Relaxed structures: Ca3N2

In Ca3N2, one Ca atom in 18 was replaced by Zn, Ag or Bi. All runs used one cell of 30 atoms, in which the atoms and the lattice relaxed.

Ca3N2 (R-3c), relaxed in vdW-DF3-opt2 (Quantum ESPRESSO):
{"group": "R-3c", "cell": {"a": 6.139, "c": 16.477}, "sites": [["Ca", "18e", 0, 0.2997, 0.75], ["N", "12c", 0, 0, 0.1463]]}

Ca3N2 (R-3c), relaxed in r2SCAN+D3(BJ) (our DFT code):
{"group": "R-3c", "cell": {"a": 6.131, "c": 16.403}, "sites": [["Ca", "18e", 0, 0.2989, 0.75], ["N", "12c", 0, 0, 0.1458]]}

Zn substituting for Ca in Ca3N2 (R-3c), 1 in 18, relaxed in r2SCAN (our DFT code):
{"group": "C2", "cell": {"a": 10.525, "b": 6.174, "c": 16.44, "beta": 91.52}, "sites": [["Ca", "2a", 0, 0.0291, 0], ["Ca", "4c", 0.001, 0.9701, 0.6649], ["Ca", "4c", 0.0241, 0.6762, 0.1677], ["Ca", "4c", 0.1452, 0.2193, 0.503], ["Ca", "4c", 0.1498, 0.4769, 0], ["Ca", "4c", 0.1538, 0.532, 0.6626], ["Ca", "4c", 0.1734, 0.1269, 0.1688], ["Ca", "4c", 0.1755, 0.1785, 0.8304], ["Ca", "4c", 0.195, 0.4838, 0.3372], ["N", "4c", 0.0051, 0.3281, 0.1043], ["N", "4c", 0.0118, 0.3143, 0.3904], ["N", "4c", 0.1537, 0.8272, 0.5547], ["N", "4c", 0.1575, 0.8276, 0.766], ["N", "4c", 0.1687, 0.8265, 0.0639], ["N", "4c", 0.1794, 0.8261, 0.272], ["Zn", "2b", 0, 0.7438, 0.5]]}

Zn substituting for Ca in Ca3N2 (R-3c), 1 in 18, relaxed in PBEsol (our DFT code):
{"group": "C2", "cell": {"a": 10.456, "b": 6.117, "c": 16.34, "beta": 91.55}, "sites": [["Ca", "2a", 0, 0.0291, 0], ["Ca", "4c", 0.0008, 0.9704, 0.6644], ["Ca", "4c", 0.0237, 0.6769, 0.1678], ["Ca", "4c", 0.1457, 0.2171, 0.5029], ["Ca", "4c", 0.1501, 0.4776, 0.0001], ["Ca", "4c", 0.154, 0.5321, 0.6624], ["Ca", "4c", 0.1733, 0.1281, 0.1689], ["Ca", "4c", 0.1753, 0.179, 0.8303], ["Ca", "4c", 0.1948, 0.4843, 0.3375], ["N", "4c", 0.0049, 0.3286, 0.1039], ["N", "4c", 0.0116, 0.3154, 0.3912], ["N", "4c", 0.154, 0.8261, 0.555], ["N", "4c", 0.1575, 0.8283, 0.7654], ["N", "4c", 0.1688, 0.8273, 0.0645], ["N", "4c", 0.1791, 0.8268, 0.2717], ["Zn", "2b", 0, 0.7351, 0.5]]}

Zn substituting for Ca in Ca3N2 (R-3c), 1 in 18, relaxed in vdW-DF3-opt2 (Quantum ESPRESSO):
{"group": "C2", "cell": {"a": 10.505, "b": 6.144, "c": 16.384, "beta": 91.52}, "sites": [["Ca", "2a", 0, 0.029, 0], ["Ca", "4c", 0.0011, 0.9701, 0.6644], ["Ca", "4c", 0.0234, 0.6767, 0.1678], ["Ca", "4c", 0.1457, 0.217, 0.5031], ["Ca", "4c", 0.1502, 0.4777, 0], ["Ca", "4c", 0.1544, 0.5319, 0.6624], ["Ca", "4c", 0.1731, 0.1282, 0.1689], ["Ca", "4c", 0.1754, 0.1788, 0.8303], ["Ca", "4c", 0.1943, 0.4843, 0.3374], ["N", "4c", 0.0048, 0.3286, 0.1041], ["N", "4c", 0.0112, 0.3152, 0.3909], ["N", "4c", 0.1549, 0.8269, 0.5551], ["N", "4c", 0.1578, 0.8282, 0.7657], ["N", "4c", 0.1688, 0.8272, 0.0642], ["N", "4c", 0.1789, 0.8269, 0.2719], ["Zn", "2b", 0, 0.7356, 0.5]]}

Zn substituting for Ca in Ca3N2 (R-3c), 1 in 18, relaxed in r2SCAN+D3(BJ) (our DFT code):
{"group": "C2", "cell": {"a": 10.491, "b": 6.134, "c": 16.31, "beta": 91.56}, "sites": [["Ca", "2a", 0, 0.0298, 0], ["Ca", "4c", 0.0011, 0.9699, 0.6642], ["Ca", "4c", 0.0239, 0.6773, 0.1678], ["Ca", "4c", 0.1455, 0.2174, 0.5033], ["Ca", "4c", 0.1498, 0.4773, 0.0001], ["Ca", "4c", 0.1541, 0.5328, 0.6623], ["Ca", "4c", 0.1733, 0.1276, 0.169], ["Ca", "4c", 0.1756, 0.1793, 0.8302], ["Ca", "4c", 0.1949, 0.4839, 0.3376], ["N", "4c", 0.0049, 0.3286, 0.1047], ["N", "4c", 0.0116, 0.3159, 0.3907], ["N", "4c", 0.154, 0.8259, 0.5541], ["N", "4c", 0.1575, 0.8283, 0.7661], ["N", "4c", 0.1688, 0.8273, 0.0637], ["N", "4c", 0.1791, 0.8269, 0.2726], ["Zn", "2b", 0, 0.7338, 0.5]]}

Ag substituting for Ca in Ca3N2 (R-3c), 1 in 18, spin-polarized, relaxed in r2SCAN (our DFT code):
{"group": "C2", "cell": {"a": 10.578, "b": 6.172, "c": 16.5, "beta": 90.61}, "sites": [["Ag", "2b", 0, 0.7446, 0.5], ["Ca", "2a", 0, 0.0293, 0], ["Ca", "4c", 0.0111, 0.9677, 0.6663], ["Ca", "4c", 0.0196, 0.6771, 0.1666], ["Ca", "4c", 0.1441, 0.2057, 0.5015], ["Ca", "4c", 0.1501, 0.4769, 0.0001], ["Ca", "4c", 0.1636, 0.5325, 0.6628], ["Ca", "4c", 0.1688, 0.1277, 0.1682], ["Ca", "4c", 0.18, 0.1796, 0.8311], ["Ca", "4c", 0.1853, 0.4867, 0.3371], ["N", "4c", 0.0012, 0.3104, 0.3889], ["N", "4c", 0.002, 0.3283, 0.1036], ["N", "4c", 0.1634, 0.8277, 0.7687], ["N", "4c", 0.1672, 0.8272, 0.0634], ["N", "4c", 0.1707, 0.8375, 0.5632], ["N", "4c", 0.1722, 0.8282, 0.27]]}

Ag substituting for Ca in Ca3N2 (R-3c), 1 in 18, spin-polarized, relaxed in PBEsol (our DFT code):
{"group": "C2", "cell": {"a": 10.487, "b": 6.121, "c": 16.4, "beta": 90.73}, "sites": [["Ag", "2b", 0, 0.7435, 0.5], ["Ca", "2a", 0, 0.0288, 0], ["Ca", "4c", 0.01, 0.9675, 0.6657], ["Ca", "4c", 0.0196, 0.6764, 0.167], ["Ca", "4c", 0.1439, 0.2071, 0.5015], ["Ca", "4c", 0.1505, 0.4772, 0.0002], ["Ca", "4c", 0.1626, 0.5321, 0.6622], ["Ca", "4c", 0.1688, 0.1283, 0.1688], ["Ca", "4c", 0.1792, 0.1795, 0.8305], ["Ca", "4c", 0.1855, 0.4876, 0.3381], ["N", "4c", 0.0019, 0.3107, 0.3888], ["N", "4c", 0.0021, 0.3282, 0.1029], ["N", "4c", 0.1629, 0.8277, 0.7683], ["N", "4c", 0.1673, 0.8272, 0.064], ["N", "4c", 0.1698, 0.8363, 0.563], ["N", "4c", 0.1726, 0.8281, 0.2694]]}

Ag substituting for Ca in Ca3N2 (R-3c), 1 in 18, spin-polarized, relaxed in r2SCAN+D3(BJ) (our DFT code):
{"group": "C2", "cell": {"a": 10.534, "b": 6.133, "c": 16.385, "beta": 90.61}, "sites": [["Ag", "2b", 0, 0.7351, 0.5], ["Ca", "2a", 0, 0.0299, 0], ["Ca", "4c", 0.0111, 0.9678, 0.666], ["Ca", "4c", 0.0194, 0.6777, 0.1667], ["Ca", "4c", 0.1442, 0.2046, 0.5016], ["Ca", "4c", 0.1501, 0.4774, 0.0001], ["Ca", "4c", 0.1636, 0.5328, 0.6627], ["Ca", "4c", 0.1687, 0.1283, 0.1683], ["Ca", "4c", 0.1801, 0.18, 0.8311], ["Ca", "4c", 0.1852, 0.4873, 0.3373], ["N", "4c", 0.0012, 0.3117, 0.3892], ["N", "4c", 0.0019, 0.3287, 0.1039], ["N", "4c", 0.1634, 0.8282, 0.7687], ["N", "4c", 0.1672, 0.8277, 0.0632], ["N", "4c", 0.1706, 0.8366, 0.5627], ["N", "4c", 0.1719, 0.8288, 0.2705]]}

Bi substituting for Ca in Ca3N2 (R-3c), 1 in 18, spin-polarized, relaxed in r2SCAN (our DFT code):
{"group": "C2", "cell": {"a": 10.609, "b": 6.191, "c": 16.662, "beta": 90.48}, "sites": [["Bi", "2a", 0, 0.0022, 0], ["Ca", "2b", 0, 0.6335, 0.5], ["Ca", "4c", 0.0151, 0.9836, 0.3356], ["Ca", "4c", 0.0197, 0.6909, 0.8304], ["Ca", "4c", 0.1495, 0.4779, 0.9989], ["Ca", "4c", 0.1496, 0.1858, 0.5002], ["Ca", "4c", 0.1656, 0.535, 0.3345], ["Ca", "4c", 0.1716, 0.1338, 0.8308], ["Ca", "4c", 0.1762, 0.1756, 0.1655], ["Ca", "4c", 0.186, 0.4864, 0.6658], ["N", "4c", 0.001, 0.3344, 0.6033], ["N", "4c", 0.0093, 0.3494, 0.8932], ["N", "4c", 0.1651, 0.834, 0.2335], ["N", "4c", 0.1655, 0.8359, 0.4384], ["N", "4c", 0.1692, 0.8356, 0.7292], ["N", "4c", 0.1745, 0.8239, 0.9306]]}

Bi substituting for Ca in Ca3N2 (R-3c), 1 in 18, spin-polarized, relaxed in PBEsol (our DFT code):
{"group": "C2", "cell": {"a": 10.552, "b": 6.122, "c": 16.579, "beta": 90.53}, "sites": [["Bi", "2a", 0, 0.0129, 0], ["Ca", "2b", 0, 0.6329, 0.5], ["Ca", "4c", 0.0144, 0.9823, 0.3355], ["Ca", "4c", 0.0204, 0.6892, 0.8306], ["Ca", "4c", 0.1499, 0.1842, 0.5002], ["Ca", "4c", 0.151, 0.4848, 0.9994], ["Ca", "4c", 0.1653, 0.5332, 0.3346], ["Ca", "4c", 0.1721, 0.1338, 0.8309], ["Ca", "4c", 0.1754, 0.1758, 0.1657], ["Ca", "4c", 0.1862, 0.4853, 0.6657], ["N", "4c", 0.0014, 0.3334, 0.6029], ["N", "4c", 0.0102, 0.3464, 0.8956], ["N", "4c", 0.1639, 0.8327, 0.2337], ["N", "4c", 0.1655, 0.8342, 0.4377], ["N", "4c", 0.1696, 0.8343, 0.7294], ["N", "4c", 0.1759, 0.8276, 0.9287]]}

Bi substituting for Ca in Ca3N2 (R-3c), 1 in 18, spin-polarized, relaxed in r2SCAN+D3(BJ) (our DFT code):
{"group": "C2", "cell": {"a": 10.558, "b": 6.16, "c": 16.553, "beta": 90.49}, "sites": [["Bi", "2a", 0, 0.0033, 0], ["Ca", "2b", 0, 0.633, 0.5], ["Ca", "4c", 0.015, 0.9832, 0.3357], ["Ca", "4c", 0.0199, 0.6907, 0.8302], ["Ca", "4c", 0.1495, 0.479, 0.9991], ["Ca", "4c", 0.1495, 0.1856, 0.5002], ["Ca", "4c", 0.1656, 0.5348, 0.3346], ["Ca", "4c", 0.1716, 0.1338, 0.8308], ["Ca", "4c", 0.176, 0.1757, 0.1656], ["Ca", "4c", 0.1862, 0.4863, 0.6657], ["N", "4c", 0.001, 0.3342, 0.6036], ["N", "4c", 0.0093, 0.3494, 0.8931], ["N", "4c", 0.165, 0.8338, 0.2333], ["N", "4c", 0.1655, 0.8356, 0.4387], ["N", "4c", 0.1694, 0.8353, 0.7289], ["N", "4c", 0.1746, 0.8244, 0.9306]]}
